Relaxed structures: TlBiS2

In TlBiS2, every S atom was replaced by Se or Te. Each began in the structure of TlBiS2, and the atoms and the lattice relaxed within its symmetry.

TlBiS2 (R-3m), relaxed in optB88-vdW (CP2K):
{"group": "R-3m", "cell": {"a": 4.181, "c": 22.217}, "sites": [["Bi", "3a", 0, 0, 0], ["S", "6c", 0, 0, 0.2618], ["Tl", "3b", 0, 0, 0.5]]}

TlBiSe2 (R-3m), relaxed in PBEsol (VASP):
{"group": "R-3m", "cell": {"a": 4.24, "c": 22.19}, "sites": [["Bi", "3a", 0, 0, 0], ["Se", "6c", 0, 0, 0.2591], ["Tl", "3b", 0, 0, 0.5]]}

TlBiSe2 (R-3m), relaxed in LDA (GPAW):
{"group": "R-3m", "cell": {"a": 4.201, "c": 21.675}, "sites": [["Bi", "3a", 0, 0, 0], ["Se", "6c", 0, 0, 0.2576], ["Tl", "3b", 0, 0, 0.5]]}

TlBiSe2 (R-3m), relaxed in optB88-vdW (CP2K):
{"group": "R-3m", "cell": {"a": 4.341, "c": 22.829}, "sites": [["Bi", "3a", 0, 0, 0], ["Se", "6c", 0, 0, 0.2598], ["Tl", "3b", 0, 0, 0.5]]}

TlBiTe2 (R-3m), relaxed in optB88-vdW (CP2K):
{"group": "R-3m", "cell": {"a": 4.62, "c": 23.958}, "sites": [["Bi", "3a", 0, 0, 0], ["Te", "6c", 0, 0, 0.258], ["Tl", "3b", 0, 0, 0.5]]}

TlBiSe2 (R-3m), held on the lattice of TlBiS2, relaxed in PBEsol (VASP):
{"group": "R-3m", "cell": {"a": 4.085, "c": 21.707}, "sites": [["Bi", "3a", 0, 0, 0], ["Se", "6c", 0, 0, 0.2562], ["Tl", "3b", 0, 0, 0.5]]}

TlBiSe2 (R-3m), held on the lattice of TlBiS2, relaxed in LDA (GPAW):
{"group": "R-3m", "cell": {"a": 4.049, "c": 21.215}, "sites": [["Bi", "3a", 0, 0, 0], ["Se", "6c", 0, 0, 0.2548], ["Tl", "3b", 0, 0, 0.5]]}

TlBiSe2 (R-3m), held on the lattice of TlBiS2, relaxed in optB88-vdW (CP2K):
{"group": "R-3m", "cell": {"a": 4.182, "c": 22.215}, "sites": [["Bi", "3a", 0, 0, 0], ["Se", "6c", 0, 0, 0.2571], ["Tl", "3b", 0, 0, 0.5]]}
